Relaxed structures: SiC

Shear strain was applied to SiC between [1-100] and [0001]. The strain is the decrease of the right angle between them, in hundredths of a radian. Only the atoms relaxed in the strained cells.

SiC (R3m), +2.25% shear strain between [1-100] and [0001], relaxed in r2SCAN (VASP):
{"group": "Cm", "cell": {"a": 5.331, "b": 3.078, "c": 17.668, "beta": 94.48}, "sites": [["C", "2a", 0.082, 0.5, 0.7496], ["C", "2a", 0.1544, 0, 0.4642], ["C", "2a", 0.2259, 0.5, 0.1782], ["C", "2a", 0.3447, 0, 0.0356], ["C", "2a", 0.3681, 0.5, 0.607], ["C", "2a", 0.4406, 0, 0.3215], ["C", "2a", 0.4638, 0.5, 0.8929], ["Si", "2a", 0.0005, 0, 0], ["Si", "2a", 0.1193, 0.5, 0.857], ["Si", "2a", 0.1906, 0, 0.5714], ["Si", "2a", 0.263, 0.5, 0.2857], ["Si", "2a", 0.3818, 0, 0.1427], ["Si", "2a", 0.4047, 0.5, 0.7141], ["Si", "2a", 0.4769, 0, 0.4286]]}

SiC (R3m), +2.25% shear strain between [1-100] and [0001], relaxed in PBEsol (VASP):
{"group": "Cm", "cell": {"a": 5.336, "b": 3.081, "c": 17.682, "beta": 94.48}, "sites": [["C", "2a", 0.0818, 0.5, 0.7496], ["C", "2a", 0.1543, 0, 0.4642], ["C", "2a", 0.2258, 0.5, 0.1782], ["C", "2a", 0.3446, 0, 0.0356], ["C", "2a", 0.368, 0.5, 0.607], ["C", "2a", 0.4406, 0, 0.3215], ["C", "2a", 0.4637, 0.5, 0.8929], ["Si", "2a", 0.0005, 0, 0], ["Si", "2a", 0.1194, 0.5, 0.857], ["Si", "2a", 0.1906, 0, 0.5714], ["Si", "2a", 0.2632, 0.5, 0.2857], ["Si", "2a", 0.3819, 0, 0.1427], ["Si", "2a", 0.4047, 0.5, 0.7141], ["Si", "2a", 0.477, 0, 0.4286]]}

SiC (R3m), +4.5% shear strain between [1-100] and [0001], relaxed in r2SCAN (VASP):
{"group": "Cm", "cell": {"a": 5.332, "b": 3.078, "c": 17.631, "beta": 93.2}, "sites": [["C", "2a", 0.0799, 0.5, 0.7496], ["C", "2a", 0.1541, 0, 0.4642], ["C", "2a", 0.2266, 0.5, 0.1782], ["C", "2a", 0.3444, 0, 0.0356], ["C", "2a", 0.3669, 0.5, 0.607], ["C", "2a", 0.4414, 0, 0.3215], ["C", "2a", 0.4627, 0.5, 0.8929], ["Si", "2a", 0.0009, 0, 0], ["Si", "2a", 0.1189, 0.5, 0.857], ["Si", "2a", 0.1905, 0, 0.5714], ["Si", "2a", 0.2648, 0.5, 0.2856], ["Si", "2a", 0.3834, 0, 0.1427], ["Si", "2a", 0.4038, 0.5, 0.7141], ["Si", "2a", 0.4778, 0, 0.4286]]}

SiC (R3m), +4.5% shear strain between [1-100] and [0001], relaxed in PBEsol (VASP):
{"group": "Cm", "cell": {"a": 5.337, "b": 3.081, "c": 17.646, "beta": 93.2}, "sites": [["C", "2a", 0.0796, 0.5, 0.7496], ["C", "2a", 0.154, 0, 0.4642], ["C", "2a", 0.2265, 0.5, 0.1782], ["C", "2a", 0.3442, 0, 0.0356], ["C", "2a", 0.3667, 0.5, 0.607], ["C", "2a", 0.4413, 0, 0.3215], ["C", "2a", 0.4626, 0.5, 0.8929], ["Si", "2a", 0.001, 0, 0], ["Si", "2a", 0.1191, 0.5, 0.857], ["Si", "2a", 0.1906, 0, 0.5714], ["Si", "2a", 0.2651, 0.5, 0.2856], ["Si", "2a", 0.3836, 0, 0.1427], ["Si", "2a", 0.4039, 0.5, 0.7141], ["Si", "2a", 0.478, 0, 0.4286]]}

SiC (R3m), +6.75% shear strain between [1-100] and [0001], relaxed in r2SCAN (VASP):
{"group": "Cm", "cell": {"a": 5.334, "b": 3.078, "c": 17.597, "beta": 91.92}, "sites": [["C", "2a", 0.0768, 0.5, 0.7497], ["C", "2a", 0.154, 0, 0.4642], ["C", "2a", 0.2283, 0.5, 0.1783], ["C", "2a", 0.3443, 0, 0.0357], ["C", "2a", 0.3652, 0.5, 0.607], ["C", "2a", 0.4427, 0, 0.3215], ["C", "2a", 0.4612, 0.5, 0.8929], ["Si", "2a", 0.0014, 0, 0], ["Si", "2a", 0.1179, 0.5, 0.857], ["Si", "2a", 0.1902, 0, 0.5713], ["Si", "2a", 0.2674, 0.5, 0.2856], ["Si", "2a", 0.3857, 0, 0.1427], ["Si", "2a", 0.4022, 0.5, 0.7141], ["Si", "2a", 0.479, 0, 0.4286]]}

SiC (R3m), +6.75% shear strain between [1-100] and [0001], relaxed in PBEsol (VASP):
{"group": "Cm", "cell": {"a": 5.339, "b": 3.081, "c": 17.611, "beta": 91.92}, "sites": [["C", "2a", 0.0764, 0.5, 0.7497], ["C", "2a", 0.1538, 0, 0.4642], ["C", "2a", 0.2282, 0.5, 0.1783], ["C", "2a", 0.344, 0, 0.0357], ["C", "2a", 0.3649, 0.5, 0.607], ["C", "2a", 0.4426, 0, 0.3215], ["C", "2a", 0.4609, 0.5, 0.8929], ["Si", "2a", 0.0016, 0, 0], ["Si", "2a", 0.1181, 0.5, 0.857], ["Si", "2a", 0.1903, 0, 0.5714], ["Si", "2a", 0.2678, 0.5, 0.2856], ["Si", "2a", 0.3861, 0, 0.1427], ["Si", "2a", 0.4023, 0.5, 0.7141], ["Si", "2a", 0.4792, 0, 0.4286]]}
